Relaxed structures: Mg2Sc2Ag3

Films of Mg2Sc2Ag3 were cut with (0001) or (10-11) faces. Each has the bulk's composition, and bare surfaces. Indices refer to the conventional cell of the ordered crystal (R-3m). The in-plane lattice was held at the bulk's, and all atoms relaxed.

The (10-11) surface of Mg2Sc2Ag3 (R-3m), 8.1 Å film, relaxed in r2SCAN:
14
Lattice="7.6466 -0.0071 0 -1.5188 4.581 0 0 0 20.2306" pbc="T T F"
Ag 5.843 4.48 6.864
Sc 2.46 0.816 7.248
Mg 5.518 1.829 7.465
Ag 0.403 2.676 7.909
Mg 3.367 3.659 8.49
Sc 0.294 0.097 9.504
Ag 3.297 1.093 9.9
Ag 5.861 1.943 10.331
Sc 1.218 2.946 10.727
Mg 4.272 3.959 11.74
Ag 1.109 0.368 12.322
Mg 3.641 1.207 12.765
Sc 6.699 2.221 12.983
Ag 1.797 3.138 13.367

The (10-11) surface of Mg2Sc2Ag3 (R-3m), 8.1 Å film, relaxed in PBEsol:
14
Lattice="7.6021 0.0005 0 -1.5055 4.5407 0 0 0 20.2306" pbc="T T F"
Ag 5.814 4.447 6.906
Sc 2.422 0.803 7.317
Mg 5.45 1.807 7.421
Ag 0.36 2.639 7.942
Mg 3.352 3.631 8.51
Sc 0.288 0.096 9.537
Ag 3.282 1.088 9.93
Ag 5.826 1.932 10.3
Sc 1.218 2.924 10.693
Mg 4.251 3.929 11.721
Ag 1.146 0.38 12.289
Mg 3.658 1.213 12.81
Sc 6.686 2.217 12.913
Ag 1.789 3.113 13.324

The (10-11) surface of Mg2Sc2Ag3 (R-3m), 8.1 Å film, relaxed in r2SCAN+SOC:
14
Lattice="7.6462 -0.0062 0 -1.5182 4.5792 0 0 0 20.2306" pbc="T T F"
Ag 5.843 4.479 6.866
Sc 2.458 0.815 7.25
Mg 5.517 1.829 7.464
Ag 0.401 2.674 7.909
Mg 3.368 3.658 8.491
Sc 0.293 0.097 9.506
Ag 3.297 1.093 9.901
Ag 5.861 1.943 10.33
Sc 1.219 2.945 10.725
Mg 4.272 3.958 11.74
Ag 1.111 0.368 12.321
Mg 3.641 1.207 12.767
Sc 6.7 2.221 12.98
Ag 1.797 3.137 13.364
